Crystal record: Ca2Mg4AsBi3 (P3m1)

The starting structure is that of CaMg2Bi2 (P-3m1), with 1/4 of the Bi replaced by As in one ordered arrangement.

How was it computed?
Structure relaxed by r2SCAN in the program VASP. Relaxed separately: PBEsol (VASP) and the machine-learned potential PET-OMat-S.

Computing times, on virtual CPUs of a shared Intel Xeon server
Method | k-points | One run
r2SCAN (VASP) | 7×7×2 | not given
r2SCAN (GPAW) | 7×7×2 | 11 min on 8 CPUs
PBEsol (VASP) | 7×7×2 | not given
MS2 (GPAW) | 7×7×2 | 12 min on 8 CPUs
PBEsol0 (VASP) | 4×4×1 | not given
PET-OMat-S | n/a | under 1 s on 1 CPU
One run is the wall time to compute the 10-atom cell from scratch, at fixed geometry with those k-points, plus any analysis of its bands, orbitals and charges, which differs between methods.

Where are the atoms?
The crystal is trigonal (P3m1). Its primitive cell in POSCAR format:
Ca2Mg4AsBi3
1.0
2.3239 -4.0251 0
2.3239 4.0251 0
0 0 15.1252
Mg Ca As Bi
4 2 1 3
Direct
0.3333 0.6667 0.1895
0.6667 0.3333 0.3188
0.3333 0.6667 0.6756
0.6667 0.3333 0.8028
0 0 0.9961
0 0 0.5118
0.6667 0.3333 0.6253
0.6667 0.3333 0.1221
0.3333 0.6667 0.3866
0.3333 0.6667 0.8715

What does the calculation predict?
Method | Formation energy (eV/atom) | Bulk modulus (GPa) | Shear modulus (GPa)
r2SCAN | −0.786 | n/a | n/a
PBEsol | −0.641 | 41 | 26
PET-OMat-S | −0.592 | 39 | 23

What is known of its stability?
At 0 K, PBEsol finds no imaginary vibration at the zone centre.